Computed properties of Li2PbGeS3Se (Cmc21)

Li2PbGeS3Se was derived from Li2BaGeS3Se (Cm) by replacing Ba by Pb, then rearranging the S and Se atoms into a pattern of space group Cm.

Method
HSE06: hybrid DFT (VASP), gave the structure
r2SCAN: meta-GGA DFT (VASP), relaxed for itself
PET-OMat-S: machine-learned potential, relaxed for itself

Computing times, on virtual CPUs of a shared Intel Xeon server
Method | k-points | One run
HSE06 (VASP) | 2×2×2 | 5.8 min on 6 CPUs
r2SCAN (VASP) | 4×4×4 | 4.3 min on 4 CPUs
SCAN+rVV10 (VASP) | 4×4×4 | 7.5 min on 4 CPUs
rSCAN (VASP) | 4×4×4 | 8 min on 1 CPU
N12-SX (VASP) | 2×2×2 | 2.4 min on 16 CPUs
PET-OMat-S | n/a | under 1 s on 1 CPU
One run is the wall time to compute the 16-atom cell from scratch, at fixed geometry with those k-points, plus any analysis of its bands, orbitals and charges, which differs between methods. Semilocal runs correct the energies, forces and stresses of HSE06 (VASP) for a coarse k-mesh, and a single run's time leaves them out.

Spin-orbit coupling is left out of the properties listed below, though the crystal holds Pb. The formation energy's elemental references include the S8 molecule. The HSE06 k-mesh is coarse, which can put its gap about 0.1 eV off.

Properties
Property | Method and value
Band gap (eV) | HSE06 gives 2.90, r2SCAN gives 2.44
Formation energy (eV/atom) | HSE06 gives −0.870, r2SCAN gives −0.942, PET-OMat-S gives −0.802
Volume per atom (Å³) | HSE06 gives 21.58, r2SCAN gives 21.65, PET-OMat-S gives 22.13

In HSE06 the valence edge is mainly S p and Se p.

Stability
At 0 K, PET-OMat-S finds it unstable, with imaginary vibration at the zone centre (down to 33i cm⁻¹).

Structure
The crystal is orthorhombic (Cmc21). Its primitive cell in fractional coordinates:
a, b, c = 6.588, 6.588, 7.954 Å; α, β, γ = 90°, 90°, 89.23°
Li 0.2331 0.7498 0.4967
Li 0.7631 0.2463 0.9967
Li 0.7498 0.2331 0.4967
Li 0.2463 0.7631 0.9967
S 0.052 0.052 0.1003
S 0.9495 0.5578 0.9212
S 0.4383 0.0466 0.4212
S 0.5578 0.9495 0.9212
S 0.0466 0.4383 0.4212
S 0.9441 0.9441 0.6003
Se 0.5473 0.5473 0.5933
Se 0.4489 0.4489 0.0933
Ge 0.2432 0.2432 0.2621
Ge 0.7529 0.7529 0.7621
Pb 0.2497 0.2497 0.7556
Pb 0.7464 0.7464 0.2556